Relaxed structures: VGe2Sb

In VGe2Sb, every V atom was replaced by Nb or Ta. Each began in the structure of VGe2Sb, and the atoms and the lattice relaxed within its symmetry.

NbGe2Sb (R3m), held on the lattice of VGe2Sb, relaxed in PBEsol (VASP):
{"group": "R3m", "cell": {"a": 3.633, "c": 20.1}, "sites": [["Ge", "3a", 0, 0, 0.409], ["Ge", "3a", 0, 0, 0.8103], ["Nb", "3a", 0, 0, 0.5527], ["Sb", "3a", 0, 0, 0.978]]}
